Relaxed structures: Hg2TeBr3

The amount of In in Hg2TeBr3 was varied, by putting it in place of one Hg atom (4-fold site) in cells of 48 and 24 atoms. In each cell the atoms and the lattice relaxed.

In substituting for Hg (4-fold site) in Hg2TeBr3 (P21/c), 6.25% In, spin-polarized, relaxed in r2SCAN+D3(BJ):
48
Lattice="-6.2666 -0.0388 9.7165 7.5941 10.1764 0.071 -7.5034 10.1096 -0.095" pbc="T T T"
Br -5.617 10.205 0.03
Br 1.948 10.438 0.118
Hg -0.46 12.091 0.215
In -0.451 1.676 0.507
Te -0.114 4.608 1.243
Te -0.013 14.542 1.23
Br -3.454 6.597 1.262
Br -3.377 16.667 1.267
Hg 2.689 14.523 1.432
Hg -4.971 14.507 1.483
Br -3.177 2.576 2.227
Br -3.237 12.712 2.251
Br 0.205 7.839 2.548
Br 0.188 17.776 2.564
Hg 1.898 9.665 3.286
Hg -5.642 9.265 3.405
Br -7.145 11.558 3.418
Te -2.959 9.467 3.612
Te 4.573 9.526 3.668
Br 0.447 11.845 3.711
Hg -2.534 6.967 4.551
Hg -2.833 17.122 4.574
Br -5.016 5.262 4.684
Br -4.957 15.325 4.739
Br -1.198 4.821 4.952
Br -1.168 15.095 4.953
Hg -3.664 3.145 5.127
Hg -3.288 13.295 5.085
Te -10.771 10.763 5.976
Br -6.594 8.618 6.108
Te -3.163 10.78 6.086
Br 1.078 8.587 6.192
Hg -8.088 10.871 6.254
Hg -0.486 10.68 6.471
Br -6.313 12.577 7.065
Br -6.475 2.352 7.424
Br -2.958 7.495 7.391
Br -2.937 17.702 7.414
Hg -8.772 5.789 8.161
Hg -1.301 5.689 8.31
Br -2.804 3.489 8.422
Br -2.696 13.738 8.39
Te -6.106 15.765 8.446
Te -6.092 5.753 8.475
Hg -5.731 8.276 9.367
Hg -5.824 18.262 9.421
Br -8.15 9.957 9.507
Br -0.709 9.675 9.601

In substituting for Hg (4-fold site) in Hg2TeBr3 (P21/c), 6.25% In, spin-polarized, relaxed in rVV10:
48
Lattice="-6.097 -0.0288 9.5498 7.6168 10.3474 0.2281 -7.5255 10.2787 -0.2276" pbc="T T T"
Br -5.602 10.421 -0.154
Hg -0.434 12.29 0.309
In -0.491 1.801 0.551
Br -3.368 6.726 1.201
Br -3.302 16.931 1.227
Te -0.195 4.782 1.35
Te -0.094 14.843 1.303
Hg -5.026 14.82 1.533
Hg 2.65 14.888 1.636
Br -3.221 2.612 2.155
Br -3.271 12.91 2.218
Br 0.347 7.946 2.557
Br 0.318 18.066 2.575
Hg -5.504 9.538 3.086
Hg 2.039 9.907 3.219
Br -7.144 11.781 3.276
Te -2.78 9.691 3.488
Te 4.758 9.748 3.691
Br 0.426 12.036 3.675
Hg -2.49 7.089 4.412
Hg -2.718 17.418 4.403
Br -4.967 5.373 4.672
Br -4.929 15.64 4.734
Br -1.078 4.871 4.822
Br -1.042 15.303 4.85
Hg -3.255 13.515 5.132
Hg -3.563 3.185 5.151
Te -10.77 10.868 5.817
Br -6.388 8.753 5.959
Te -3.166 10.9 6.063
Br 1.246 8.763 6.199
Hg -8.042 10.914 6.214
Hg -0.441 10.834 6.519
Br -6.287 12.808 6.918
Br -6.399 2.447 7.198
Br -2.732 7.638 7.32
Br -2.718 18.008 7.331
Hg -8.566 5.78 7.814
Hg -1.07 5.676 8.133
Br -2.724 3.54 8.345
Te -5.851 5.765 8.292
Br -2.609 13.959 8.317
Te -5.856 15.988 8.258
Hg -5.575 8.399 9.125
Hg -5.664 18.595 9.169
Br -8.013 10.088 9.426
Br -4.11 10.609 9.6
Br -0.564 9.843 9.667

In substituting for Hg (4-fold site) in Hg2TeBr3 (P21/c), 12.5% In, relaxed in r2SCAN+D3(BJ):
24
Lattice="-7.571 -0.0149 0.0457 -1.1108 -0.0182 -10.1494 -0.0248 -10.0507 -0.0094" pbc="T T T"
Br -6.83 -9.884 -10.057
Hg -8.345 -2.216 -9.694
Te -1.228 -5.929 -9.057
Br -4.845 -3.536 -8.917
Hg -6.08 -5.954 -8.753
Br -4.34 -7.484 -7.64
Br -0.808 -2.241 -7.172
Hg -6.62 -9.869 -6.658
Br -1.043 -8.338 -6.62
Te -4.211 -0.92 -6.538
Hg -5.071 -3.196 -5.532
Br -2.389 -4.73 -5.103
Br -6.299 -5.303 -4.997
Hg -3.638 -6.834 -4.623
Te -4.504 -9.109 -3.619
Br -7.639 -1.617 -3.466
Hg -2.147 -0.243 -3.47
Br -7.879 -7.678 -2.736
Br -4.374 -2.528 -2.465
Hg -2.639 -4.107 -1.423
Br -3.925 -6.514 -1.239
Te -7.505 -4.31 -1.2
In -0.212 -8.331 -0.341
Br -1.909 -0.135 -0.035

In substituting for Hg (4-fold site) in Hg2TeBr3 (P21/c), 12.5% In, relaxed in rVV10:
24
Lattice="-7.5659 -0.0098 -0.0339 -1.2166 0.0547 -10.1223 -0.0174 -10.1793 0.0619" pbc="T T T"
Br -6.891 -9.886 -10.028
Hg -8.413 -2.124 -9.804
Te -1.4 -5.87 -8.922
Br -4.859 -3.468 -8.892
Hg -6.186 -5.881 -8.635
Br -4.394 -7.555 -7.641
Br -0.935 -2.254 -7.122
Hg -6.691 -9.986 -6.637
Te -4.205 -0.874 -6.606
Br -1.144 -8.384 -6.494
Hg -5.033 -3.183 -5.487
Br -2.402 -4.775 -5.087
Br -6.387 -5.32 -5.012
Hg -3.752 -6.914 -4.641
Br -7.622 -1.635 -3.557
Te -4.595 -9.224 -3.543
Hg -2.167 -0.202 -3.466
Br -7.871 -7.75 -2.775
Br -4.417 -2.524 -2.451
Hg -2.622 -4.218 -1.514
Te -7.427 -4.405 -1.295
Br -3.988 -6.631 -1.242
In -0.247 -8.395 -0.229
Br -1.95 -0.156 -0.052
